Monoclinic Mg3CdZn4O8 from first principles

The starting structure is that of ZnO (P4_2/mnm), with 1/8 of the Zn replaced by Cd and 3/8 of the Zn replaced by Mg in one ordered arrangement.

Structure relaxed by r2SCAN in our DFT code. Relaxed separately: PBEsol (our DFT code), the machine-learned potential SevenNet-0 and r2SCAN+D3(BJ)-ATM (our DFT code).

Computing times, on virtual CPUs of a shared AMD EPYC server
Method | k-points | One run
r2SCAN (our DFT code) | 4×4×4 | 65 s on 1 CPU
r2SCAN (VASP) | 4×4×4 | not given
PBEsol (our DFT code) | 4×4×4 | 43 s on 1 CPU
r2SCAN+D3(BJ)-ATM (our DFT code) | 4×4×4 | 35 s on 1 CPU
HLE17 (VASP) | 4×4×4 | not given
HSE06 (VASP) | 3×3×3 | not given
SevenNet-0 | n/a | under 1 s on 1 CPU
One run is the wall time to compute the 16-atom cell from scratch, at fixed geometry with those k-points, plus any analysis of its bands, orbitals and charges, which differs between methods. Semilocal runs correct the energies, forces and stresses of HSE06 (VASP) for a coarse k-mesh, and a single run's time leaves them out.

Property | Method and value
Formation energy (eV/atom) | r2SCAN gives −2.002, PBEsol gives −1.826, SevenNet-0 gives −1.834, r2SCAN+D3(BJ)-ATM gives −2.016
Mean static permittivity | r2SCAN+D3(BJ)-ATM gives 7.5
Bulk modulus (GPa) | PBEsol gives 118, SevenNet-0 gives 110
Long-wavelength refractive index | r2SCAN+D3(BJ)-ATM gives 1.90
Shear modulus (GPa) | PBEsol gives 31, SevenNet-0 gives 32

At 0 K, PBEsol finds no imaginary vibration at the zone centre.

The crystal is monoclinic (C2). Its primitive cell in POSCAR format:
Mg3CdZn4O8
1.0
3.8977 -3.9831 0.0005
3.8977 3.9831 0.0005
0.0008 0 6.6087
O Mg Zn Cd
8 3 4 1
Direct
0.7844 0.8245 0.0014
0.1755 0.2156 0.9986
0.3279 0.6733 0.7278
0.6853 0.3146 0.7471
0.8232 0.8143 0.4975
0.1857 0.1768 0.5025
0.3267 0.6721 0.2722
0.6854 0.3147 0.2529
0.3262 0.3223 0.7451
0.1779 0.8221 0.5
0.6777 0.6738 0.2549
0.8136 0.1864 0
0.6852 0.6822 0.7445
0.822 0.178 0.5
0.3178 0.3148 0.2555
0.1856 0.8144 0

Mg has 4 O at 1.92 to 2.00 Å; Zn has 4 O at 1.94 to 2.05 Å; Cd has 4 O at 2.12 to 2.24 Å.